Relaxed structures: Sr2Ag2PBi

Films of Sr2Ag2PBi with (11-20) faces were cut to different thicknesses. Each has the bulk's composition, and bare surfaces. The in-plane lattice was held at the bulk's, and all atoms relaxed.

The (11-20) surface of Sr2Ag2PBi (P3m1), 4.6 Å film, relaxed in PBEsol:
12
Lattice="8.3489 0 0 0 8.0188 0 0 0 15.3148" pbc="T T F"
Bi 6.451 1.506 5.815
Sr 0.355 4.079 5.99
Ag 0.734 0.583 6.458
Ag 6.79 7.014 7.131
P 1.827 6.437 7.25
Sr 3.934 4.436 7.597
Sr 3.934 0.427 7.717
P 1.827 2.428 8.065
Ag 6.79 3.005 8.183
Ag 0.734 4.593 8.857
Sr 0.355 0.07 9.325
Bi 6.451 5.516 9.5

The (11-20) surface of Sr2Ag2PBi (P3m1), 6.9 Å film, relaxed in PBEsol:
18
Lattice="8.3489 0 0 0 8.0188 0 0 0 17.6296" pbc="T T F"
Ag 0.457 7.731 5.855
Ag 4.384 7.731 5.855
Bi 6.595 1.448 6.071
P 2.421 6.413 6.418
Sr 0.44 4.08 6.737
Sr 4.402 4.08 6.737
Sr 0.487 0.274 8.815
Sr 4.356 0.274 8.815
Ag 6.595 2.588 8.815
P 2.421 2.903 8.815
Bi 6.595 5.535 8.815
Ag 2.421 5.645 8.815
Sr 0.44 4.08 10.892
Sr 4.402 4.08 10.892
P 2.421 6.413 11.211
Bi 6.595 1.448 11.559
Ag 0.457 7.731 11.775
Ag 4.384 7.731 11.775

The (11-20) surface of Sr2Ag2PBi (P3m1), 9.3 Å film, relaxed in PBEsol:
24
Lattice="8.3489 0 0 0 8.0188 0 0 0 19.9444" pbc="T T F"
Bi 6.44 1.626 5.83
Ag 0.452 0.014 5.942
Sr 3.991 4.145 6.731
P 2.117 6.468 6.712
Ag 6.284 7.049 6.702
Sr 0.176 4.173 6.819
Sr 3.877 0.235 8.462
Ag 6.311 2.559 8.515
P 2.112 2.898 8.809
Bi 6.075 5.39 8.894
Sr 0.143 0.042 8.965
Ag 2.204 5.495 9.056
Ag 2.204 1.486 10.889
Sr 0.143 4.052 10.98
Bi 6.075 1.381 11.051
P 2.112 6.908 11.135
Ag 6.311 6.568 11.429
Sr 3.877 4.244 11.482
Sr 0.176 0.163 13.126
Sr 3.991 0.136 13.213
P 2.117 2.458 13.233
Ag 6.284 3.039 13.243
Ag 0.452 4.023 14.002
Bi 6.44 5.635 14.114
